Crystal record: Gd5Si3C (P63/mcm)

The starting structure is that of Sm5Ge3C (P63/mcm), with Sm replaced by Gd, and Ge replaced by Si.

Method
VASP relaxed the atoms and the lattice in PBE+U, with PBE PAW potentials (C, Si, Gd), a 520 eV cutoff, Gaussian smearing of 0.1 eV, U = 6 eV on Gd f and 4×4×4 k-points along the computed cell's own vectors. The spins are collinear and spin–orbit coupling is left out, so no moment has an orbital part. An atom's moment is the part within a sphere round it, so the atoms' moments needn't add up to the cell's. In a test, a search of spin orders like the one below ended with antiparallel spins for three in four known antiferromagnets, and with parallel ones for seven in eight ferromagnets.

Computing times, on virtual CPUs of a shared server
Method | k-points | Work | Runs | Total CPU time
PBE+U (VASP) | 4×4×4 | 1 cell of 18 atoms, relaxed | 4 | 39 h
A total includes any relaxation, mostly from another method's geometry, and further runs for band edges, spin states, other properties or references, whose cells and meshes can differ.

A machine-learned potential finds that the relaxed structure, once disturbed, distorts and gains about 18 meV per atom or more. The PBE+U formation energy is against the pure elements, each relaxed by the same method, and has no fitted corrections. In a test on known compounds, such values lay typically 0.05 eV per atom from measured enthalpies, and over 0.18 in one case of ten. It doesn't show whether the crystal is stable against other compounds.

Results
Property | Method and value
Net spin moment of the 18-atom cell | PBE+U gives 72.63 μB
Formation energy | PBE+U gives −0.528 eV/atom
Volume | PBE+U gives 23.10 Å³ per atom

In PBE+U the state given has parallel spins, and no gap or one of under 0.1 eV. Its spins started with sizes of 7 μB on Gd. The crystal was first relaxed from a start with parallel spins, and two other patterns of signs were then tried at that geometry. The first state is the one given. The nearest other had antiparallel spins that don't cancel, with a net moment of 43.39 μB for this cell, and lay 3 meV per atom of Gd above it. So small a difference leaves the true order open. The relaxation kept the symmetry of the atoms and their starting spins. Any distortions of under 0.02 Å were then averaged out.

Structure
The crystal is hexagonal, P63/mcm (No. 193), with a = 8.606 Å, c = 6.482 Å. These and the sites are of the conventional cell, and the computed one has 18 atoms.

Element | Site | Position | Spin moment in PBE+U (μB)
C | 2b | 0, 0, 0 | −0.06
Si | 6g | 0, 0.4105, 1/4 | −0.04
Gd | 4d | 1/3, 2/3, 0 | 6.98
Gd | 6g | 0, 0.2236, 3/4 | 6.92